Computed properties of MgCdZn4Se4STe (P1)

MgCdZn4Se4STe was modelled from Mg2Zn4S5Te (P3; itself made from ZnS by substitution) by replacing 80% of the S by Se in an ordered pattern, then replacing 50% of the Mg by Cd in an ordered pattern.

How was it computed?
Structure relaxed by r2SCAN in our DFT code. Also run on that structure: the hybrid HSE06 (our DFT code). Relaxed separately: PBEsol (our DFT code).

Computing times, on virtual CPUs of a shared AMD EPYC server
Method | k-points | One run
r2SCAN (our DFT code) | 4×4×4 | 2.6 min on 1 CPU
PBEsol (our DFT code) | 4×4×4 | 96 s on 1 CPU
SCAN (VASP) | 4×4×4 | not given
MVS (VASP) | 4×4×4 | not given
HSE06 (our DFT code) | 2×2×2 | 70 s on 1 CPU
B1WC (VASP) | 2×2×2 | not given
One run is the wall time to compute the 12-atom cell from scratch, at fixed geometry with those k-points, plus any analysis of its bands, orbitals and charges, which differs between methods.

Spin-orbit coupling is left out of the properties listed below, though the crystal holds Te. The formation energy's elemental references include the S8 molecule.

Where are the atoms?
Triclinic, P1 (No. 1), with a = 6.720 Å, b = 7.118 Å, c = 7.136 Å, α = 60.1°, β = 90.0°, γ = 89.9°
Cd (0.004, 0.990, 0.009)
Mg (0.965, 0.666, 0.655)
Se (0.399, 0.996, 0.003), (0.869, 0.018, 0.648), (0.370, 0.337, 0.334), (0.869, 0.335, 0.017)
S (0.868, 0.648, 0.334)
Zn (0.504, 0.020, 0.661), (0.000, 0.344, 0.333), (0.504, 0.319, 0.021), (0.519, 0.659, 0.320)
Te (0.380, 0.666, 0.664)

What does the calculation predict?
Property | Method and value
Band gap (eV) | r2SCAN gives 2.00, HSE06 gives 2.48, PBEsol gives 1.39
Formation energy (eV/atom) | r2SCAN gives −0.894, PBEsol gives −0.707
Volume per atom (Å³) | r2SCAN gives 24.65, PBEsol gives 24.20
Mean static permittivity | r2SCAN gives 9.1, PBEsol gives 9.8

In r2SCAN the gap is direct; the valence edge is mainly Se p and Te p; the conduction edge is mainly Zn s and Se s.

What is known of its stability?
At 0 K, r2SCAN finds no imaginary vibration at the zone centre. Its r2SCAN energy of mixing from Mg2Zn4Se4STe and Cd2Zn4Se4STe in the P1 structure is +3 meV/atom.